Relaxed structures: Ga2Te5

In Ga2Te5, one Ga atom in 8 was replaced by V, Re or Ir. All runs used one cell of 28 atoms, in which the atoms and the lattice relaxed.

V substituting for Ga in Ga2Te5 (I4/m), 1 in 8, spin-polarized, relaxed in HSE06:
{"group": "I-4", "cell": {"a": 11.489, "c": 13.858}, "sites": [["Ga", "2a", 0, 0, 0], ["Ga", "2c", 0, 0.5, 0.25], ["Ga", "2d", 0, 0.5, 0.75], ["Ga", "4e", 0, 0, 0.2519], ["Ga", "4f", 0, 0.5, 0.0002], ["Te", "8g", 0, 0.6744, 0.3747], ["Te", "8g", 0.0011, 0.1742, 0.1256], ["Te", "8g", 0.0019, 0.1761, 0.6263], ["Te", "8g", 0.0022, 0.6742, 0.8755], ["Te", "8g", 0.2482, 0.7518, 0.1249], ["V", "2b", 0, 0, 0.5]]}

V substituting for Ga in Ga2Te5 (I4/m), 1 in 8, spin-polarized, relaxed in PBEsol:
{"group": "I-4", "cell": {"a": 11.123, "c": 13.612}, "sites": [["Ga", "2a", 0, 0, 0], ["Ga", "2c", 0, 0.5, 0.25], ["Ga", "2d", 0, 0.5, 0.75], ["Ga", "4e", 0, 0, 0.2523], ["Ga", "4f", 0, 0.5, 0.0002], ["Te", "8g", 0.0109, 0.6825, 0.3747], ["Te", "8g", 0.0116, 0.1819, 0.6237], ["Te", "8g", 0.0126, 0.182, 0.1257], ["Te", "8g", 0.0131, 0.682, 0.8755], ["Te", "8g", 0.2484, 0.7515, 0.1241], ["V", "2b", 0, 0, 0.5]]}

V substituting for Ga in Ga2Te5 (I4/m), 1 in 8, spin-polarized, relaxed in r2SCAN:
{"group": "I-4", "cell": {"a": 11.532, "c": 13.846}, "sites": [["Ga", "2a", 0, 0, 0], ["Ga", "2c", 0, 0.5, 0.25], ["Ga", "2d", 0, 0.5, 0.75], ["Ga", "4e", 0, 0, 0.2519], ["Ga", "4f", 0, 0.5, 0.0002], ["Te", "8g", 0.0015, 0.6742, 0.3747], ["Te", "8g", 0.0028, 0.1754, 0.6258], ["Te", "8g", 0.0028, 0.174, 0.1255], ["Te", "8g", 0.0035, 0.6739, 0.8754], ["Te", "8g", 0.2482, 0.7516, 0.1248], ["V", "2b", 0, 0, 0.5]]}

Re substituting for Ga in Ga2Te5 (I4/m), 1 in 8, relaxed in HSE06:
{"group": "I-4", "cell": {"a": 11.482, "c": 13.912}, "sites": [["Ga", "2a", 0, 0, 0], ["Ga", "2c", 0, 0.5, 0.25], ["Ga", "2d", 0, 0.5, 0.75], ["Ga", "4e", 0, 0, 0.2468], ["Ga", "4f", 0, 0.5, 0.5003], ["Re", "2b", 0, 0, 0.5], ["Te", "8g", 0.0008, 0.6742, 0.8752], ["Te", "8g", 0.0013, 0.1689, 0.6219], ["Te", "8g", 0.0014, 0.6741, 0.3747], ["Te", "8g", 0.0034, 0.1762, 0.123], ["Te", "8g", 0.2486, 0.2513, 0.3756]]}

Re substituting for Ga in Ga2Te5 (I4/m), 1 in 8, relaxed in PBEsol:
{"group": "I-4", "cell": {"a": 11.114, "c": 13.69}, "sites": [["Ga", "2a", 0, 0, 0], ["Ga", "2c", 0, 0.5, 0.25], ["Ga", "2d", 0, 0.5, 0.75], ["Ga", "4e", 0, 0, 0.2454], ["Ga", "4f", 0, 0.5, 0.5001], ["Re", "2b", 0, 0, 0.5], ["Te", "8g", 0.0111, 0.6823, 0.3744], ["Te", "8g", 0.0116, 0.1749, 0.621], ["Te", "8g", 0.0131, 0.6822, 0.8753], ["Te", "8g", 0.0154, 0.185, 0.1219], ["Te", "8g", 0.2482, 0.75, 0.1239]]}

Re substituting for Ga in Ga2Te5 (I4/m), 1 in 8, relaxed in r2SCAN:
{"group": "I-4", "cell": {"a": 11.532, "c": 13.903}, "sites": [["Ga", "2a", 0, 0, 0], ["Ga", "2c", 0, 0.5, 0.25], ["Ga", "2d", 0, 0.5, 0.75], ["Ga", "4e", 0, 0, 0.2466], ["Ga", "4f", 0, 0.5, 0.5003], ["Re", "2b", 0, 0, 0.5], ["Te", "8g", 0.002, 0.6738, 0.3746], ["Te", "8g", 0.0022, 0.674, 0.8751], ["Te", "8g", 0.0028, 0.1684, 0.6212], ["Te", "8g", 0.0055, 0.176, 0.1226], ["Te", "8g", 0.2481, 0.7493, 0.1245]]}

Ir substituting for Ga in Ga2Te5 (I4/m), 1 in 8, relaxed in HSE06:
28
Lattice="7.9577 0.1585 6.8642 0.2019 7.8266 -6.9174 -0.0387 7.9811 7.0886" pbc="T T T"
Te 1.357 5.473 -3.522
Te 3.096 8.798 -3.093
Ga 0.083 3.994 -1.714
Ir 4.542 7.15 -1.65
Te 5.323 9.112 -0.178
Te 0.114 8.002 0.049
Te 1.48 2.644 0.097
Te 2.709 6.594 0.142
Te 1.43 10.633 0.139
Ga 4.021 8.066 1.888
Te 6.655 10.581 3.462
Te 4.042 3.797 3.626
Te 1.41 5.372 3.553
Te 5.396 6.582 3.571
Te 2.59 9.488 3.573
Te 4.107 12.18 3.551
Ga 8 12.088 5.168
Ga 3.988 8.035 5.284
Te 6.471 13.508 6.81
Te 7.928 0.26 6.863
Te 6.549 5.489 6.861
Te 5.31 9.597 6.948
Te 2.606 6.609 7.028
Ga 7.933 4.169 8.666
Ga 4.015 8.113 8.689
Ga 7.883 12.09 8.76
Te 5.686 6.768 10.24
Te 6.676 10.559 10.539

Ir substituting for Ga in Ga2Te5 (I4/m), 1 in 8, relaxed in PBEsol:
28
Lattice="7.8428 0.1361 6.7646 0.2259 7.6014 -6.8691 0.022 7.6256 6.8972" pbc="T T T"
Te 1.154 5.483 -3.52
Te 2.995 8.416 -3.056
Ga 0.105 3.815 -1.716
Ir 4.526 6.731 -1.688
Te 5.286 8.847 -0.321
Te 0.03 0.086 0.047
Te 1.611 10.166 0.02
Te 1.625 2.605 0.086
Te 2.689 6.162 0.132
Ga 3.944 7.841 1.744
Te 6.549 10.181 3.343
Te 5.423 6.345 3.377
Te 3.962 3.65 3.536
Te 1.435 5.282 3.463
Te 2.504 9.197 3.481
Te 4.04 12.15 3.494
Ga 8.019 11.595 4.989
Ga 3.97 7.74 5.097
Te 6.468 12.973 6.626
Te 6.316 5.187 6.71
Te 7.947 7.757 6.708
Te 5.3 9.344 6.731
Te 2.69 6.198 6.833
Ga 7.817 3.979 8.522
Ga 4.033 7.807 8.463
Ga 7.848 11.48 8.532
Te 5.88 6.626 9.987
Te 6.654 9.928 10.304

Ir substituting for Ga in Ga2Te5 (I4/m), 1 in 8, relaxed in r2SCAN:
28
Lattice="7.9994 0.1414 6.878 0.1836 7.89 -6.9298 -0.0429 8.0329 7.0865" pbc="T T T"
Te 1.378 5.489 -3.511
Te 3.074 8.891 -3.127
Ga 0.072 4.011 -1.715
Ir 4.527 7.289 -1.668
Te 5.333 9.212 -0.152
Te 1.489 2.668 0.092
Te 2.726 6.659 0.126
Te 0.088 8.061 0.05
Te 1.433 10.706 0.124
Ga 4.036 8.115 1.891
Te 6.713 10.614 3.461
Te 4.054 3.847 3.609
Te 1.393 5.415 3.55
Te 5.44 6.653 3.57
Te 2.571 9.514 3.584
Te 4.078 12.172 3.552
Ga 8.024 12.148 5.176
Ga 4.008 8.076 5.288
Te 6.499 13.569 6.839
Te 7.972 0.239 6.879
Te 6.577 5.49 6.877
Te 5.317 9.652 6.949
Te 2.62 6.637 7.021
Ga 7.974 4.167 8.677
Ga 4.024 8.151 8.684
Ga 7.929 12.169 8.754
Te 5.667 6.797 10.251
Te 6.703 10.635 10.528
